Triclinic P8Se3S from first principles

P8Se3S was derived from P2Se (C2/m) by replacing 25% of the Se by S in an ordered pattern.

How was it computed?
The DFT code relaxed the cell in r2SCAN+D3(BJ), with the DFT code's soft PAW datasets, plane waves to 500 eV, Gaussian smearing of 0.1 eV. A copy was also relaxed with the hybrid HSE06+D3(BJ) and rVV10.

Computing times, on virtual CPUs of a shared AMD EPYC server
Method | k-points | One run
r2SCAN+D3(BJ) | 6×6×4 | 3.5 min on 1 CPU
rVV10 | 6×6×4 | 2.2 min on 1 CPU
r2SCAN+D4+SOC | 6×6×4 | 2.5 min on 4 CPUs
HSE06+D3(BJ) | 3×3×2 | 89 s on 1 CPU
One run is the wall time to compute the 12-atom cell from scratch, at fixed geometry with those k-points, plus any analysis of its bands, orbitals and charges, which differs between methods. Semilocal runs correct the energies, forces and stresses of HSE06+D3(BJ) for a coarse k-mesh, and a single run's time leaves them out.

The formation energy's elemental references include orthorhombic P and the S8 molecule. HSE06+D3(BJ): In tests on layered crystals, this functional made a layer's own lattice about 1% too small, and put the layers about 3% too close. The HSE06+D3(BJ) k-mesh is coarse, which can put its gap about 0.05 eV off.

Where are the atoms?
The crystal is triclinic (P1). Its primitive cell in extended XYZ format, in Å:
12
Lattice="-5.482 1.6385 -0.2091 -0.0004 6.5528 -0.0004 -0.7599 -1.6378 -7.789" pbc="T T T"
P -1.119 4.961 -6.204
P -1.116 1.591 -6.211
P -5.16 1.649 -1.798
P -5.149 4.905 -1.813
P -1.161 4.917 -3.96
P -1.145 1.636 -3.965
P -5.094 1.631 -4.042
P -5.098 4.923 -4.065
S -2.547 0.001 -6.46
Se -2.662 3.275 -6.542
Se -3.618 6.557 -1.436
Se -3.584 3.273 -1.495

What does the calculation predict?
Property | r2SCAN+D3(BJ) | HSE06+D3(BJ) | rVV10
Band gap (eV) | 0.51 | 0.60 | 0.21
Formation energy (eV/atom) | −0.004 | 0.009 | 0.004
Volume per atom (Å³) | 23.23 | 21.35 | 23.82
Bulk modulus (GPa) | n/a | n/a | 24

In r2SCAN+D3(BJ) the gap is direct in this ordered cell; the valence edge is mainly P p and Se p.

What is known of its stability?
At 0 K, r2SCAN+D3(BJ) finds no imaginary vibration at the zone centre.